Relaxed structures: NiAuIn

In NiAuIn, every Ni atom was replaced by Co, Cu or Pd. Each began in the structure of NiAuIn, and the atoms and the lattice relaxed within its symmetry.

CoAuIn (Imma), spin-polarized, relaxed in r2SCAN (VASP):
{"group": "Imma", "cell": {"a": 5.461, "b": 6.774, "c": 6.117}, "sites": [["Au", "4a", 0, 0, 0], ["Co", "4d", 0.25, 0.25, 0.75], ["In", "4b", 0, 0, 0.5]]}

CoAuIn (Imma), spin-polarized, relaxed in PBEsol (Quantum ESPRESSO):
{"group": "Imma", "cell": {"a": 5.464, "b": 6.6, "c": 5.976}, "sites": [["Au", "4a", 0, 0, 0], ["Co", "4d", 0.25, 0.25, 0.75], ["In", "4b", 0, 0, 0.5]]}

CuAuIn (Imma), relaxed in r2SCAN (VASP):
{"group": "Imma", "cell": {"a": 5.569, "b": 6.82, "c": 6.054}, "sites": [["Au", "4a", 0, 0, 0], ["Cu", "4d", 0.25, 0.25, 0.75], ["In", "4b", 0, 0, 0.5]]}

CuAuIn (Imma), relaxed in PBEsol (Quantum ESPRESSO):
{"group": "Imma", "cell": {"a": 5.536, "b": 6.714, "c": 6.009}, "sites": [["Au", "4a", 0, 0, 0], ["Cu", "4d", 0.25, 0.25, 0.75], ["In", "4b", 0, 0, 0.5]]}

PdAuIn (Imma), relaxed in r2SCAN (VASP):
{"group": "Imma", "cell": {"a": 5.734, "b": 7.339, "c": 5.941}, "sites": [["Au", "4a", 0, 0, 0], ["In", "4b", 0, 0, 0.5], ["Pd", "4d", 0.25, 0.25, 0.75]]}

PdAuIn (Imma), held on the lattice of NiAuIn, relaxed in r2SCAN (VASP):
{"group": "Imma", "cell": {"a": 5.541, "b": 6.645, "c": 5.98}, "sites": [["Au", "4a", 0, 0, 0], ["In", "4b", 0, 0, 0.5], ["Pd", "4d", 0.25, 0.25, 0.75]]}
